Computed properties of LiInBr4 (Cmmm)

LiInBr4 was derived from CuAlBr4 (Cmmm; itself made from CrBr2 by substitution) by replacing Cu by Li, then replacing Al by In.

PBE+D3(BJ): plane-wave DFT (VASP), gave the structure
G0W0@PBE: many-body GW (VASP), at the PBE+D3(BJ) geometry
SevenNet-0+D3(BJ): machine-learned potential, relaxed for itself

Computing times, on virtual CPUs of a shared server
Method | k-points | One run
PBE+D3(BJ) (VASP) | 4×4×7 | not given
r2SCAN (GPAW) | 4×4×7 | 2.3 min on 2 CPUs
PBE0 (VASP) | 2×2×4 | not given
G0W0@PBE (VASP) | 2×2×3 | not given
SevenNet-0+D3(BJ) | n/a | under 1 s on 1 CPU
One run is the wall time to compute the 6-atom cell from scratch, at fixed geometry with those k-points, plus any analysis of its bands, orbitals and charges, which differs between methods.

The G0W0@PBE gap is rough, as its k-mesh is coarse. The formation energy's elemental references include the Br2 molecule.

The crystal is orthorhombic (Cmmm). Its primitive cell in JSON:
{"lattice_angstrom": [[-4.7349, 4.3305, 0.0], [4.7349, 4.3305, 0.0], [0.0, 0.0, -4.0145]], "species": ["In", "Li", "Br", "Br", "Br", "Br"], "fractional": [[0.0, 0.0, 0.0], [0.5, 0.5, 0.5], [0.3058, 0.3058, 0.0], [0.6942, 0.6942, 0.0], [0.8026, 0.1974, 0.5], [0.1974, 0.8026, 0.5]]}

Property | Method and value
Band gap (eV) | PBE+D3(BJ) gives 1.51, G0W0@PBE gives 3.14
Formation energy (eV/atom) | PBE+D3(BJ) gives −1.254, SevenNet-0+D3(BJ) gives −1.283
Volume per atom (Å³) | PBE+D3(BJ) gives 27.44, SevenNet-0+D3(BJ) gives 28.10
Bulk modulus (GPa) | SevenNet-0+D3(BJ) gives 21
Harmonic-mean electron mass (m_e) | PBE+D3(BJ) gives 0.292
Harmonic-mean hole mass (m_e) | PBE+D3(BJ) gives 1.18

In PBE+D3(BJ) the gap is direct; the valence edge is mainly Br p; the conduction edge is mainly In s and Br p.

At 0 K, PBE+D3(BJ) finds a vibration that is very soft or unstable.